Hexagonal CaIrAs from first principles

The starting structure is a calculated one from the Alexandria database (agm002203335).

How was it computed?
Structure relaxed by r2SCAN in our DFT code. Relaxed separately: PBEsol (our DFT code).

Computing times, on virtual CPUs of a shared AMD EPYC server
Method | k-points | One run
r2SCAN (our DFT code) | 11×11×9 | 32 s on 1 CPU
r2SCAN (VASP) | 11×11×9 | not given
PBEsol (our DFT code) | 11×11×9 | 24 s on 1 CPU
MS2 (VASP) | 11×11×9 | not given
rMS-RPBEl (VASP) | 11×11×9 | not given
HSE06 (our DFT code) | 9×9×7 | 32 s on 4 CPUs
RPA@r2SCAN (VASP) | n/a | not given
One run is the wall time to compute the 3-atom cell from scratch, at fixed geometry with those k-points, plus any analysis of its bands, orbitals and charges, which differs between methods. The RPA's time for a cell covers about twenty starts of its program, on the primitive cell and several k-meshes, which count as one run.

The plasma energy is the unscreened one, from the bands' slopes on the Fermi surface, which was sampled on a fine grid of its own, and not on the k-mesh. It is not the plasmon's energy, which is shifted by transitions between bands. Among metals that have been measured, Drude fits to optical data mostly come within 10% of such values for simple and noble metals. They are up to about 40% lower for transition metals and their compounds, and lower still for strongly correlated ones. The mean over directions is a root mean square, and can be far from the value in any one direction: here the values in the basal plane and along c differ by a factor of up to 2.6. Spin-orbit coupling can matter with Ir: in tests on metals with 5d elements, it lowered the plasma energy by 5% typically and 17% at most. The product ρλ of resistivity and mean free path follows from the Fermi surface alone, which was sampled on a fine grid of its own, and not on the k-mesh. It assumes one mean free path λ for all electrons, and gives neither ρ nor λ by itself. The smaller it is, the less resistivity a thin film's or wire's surfaces add. As a guide to real films it is rough: among metals that have been measured, fits to resistivity against thickness match it for some, and are larger for most, at times tenfold. The mean over directions is a harmonic one, and can be far from the value in any one direction: here the values in the basal plane and along c differ by a factor of up to 4.0. Spin-orbit coupling can matter with Ir: in tests on W and Pt, it raised ρλ by 10 to 25%.

What does the calculation predict?
Formation energy (eV/atom): r2SCAN gives −0.812, PBEsol gives −0.662
Volume per atom (Å³): r2SCAN gives 21.19, PBEsol gives 20.75
Drude plasma energy (mean over directions), in eV: r2SCAN gives 5.78, PBEsol gives 5.66
Resistivity times mean free path, ρλ (mean over directions), in 10⁻¹⁶ Ω m²: r2SCAN gives 10.6, PBEsol gives 10.3

It has no band gap in r2SCAN. It has none in HSE06 either.

What is known of its stability?
At 0 K, PBEsol finds an imaginary vibration in a supercell of 144 atoms, which may only come from too few k-points. The RPA's numerical error is about 5 meV per atom in a crystal with a clear gap and 15 in one without, or at times three times that, so it doesn't resolve smaller differences. In RPA@r2SCAN (VASP), at the r2SCAN geometry, this crystal's formation energy from the elements is −0.682 eV/atom.

Where are the atoms?
data_CaIrAs
_symmetry_space_group_name_H-M 'P-6m2'
_symmetry_Int_Tables_number 187
_cell_length_a 4.125
_cell_length_b 4.125
_cell_length_c 4.314
_cell_angle_alpha 90
_cell_angle_beta 90
_cell_angle_gamma 120
loop_
_atom_site_label
_atom_site_fract_x
_atom_site_fract_y
_atom_site_fract_z
Ca1 0 0 0
As1 0.6667 0.3333 0.5
Ir1 0.3333 0.6667 0.5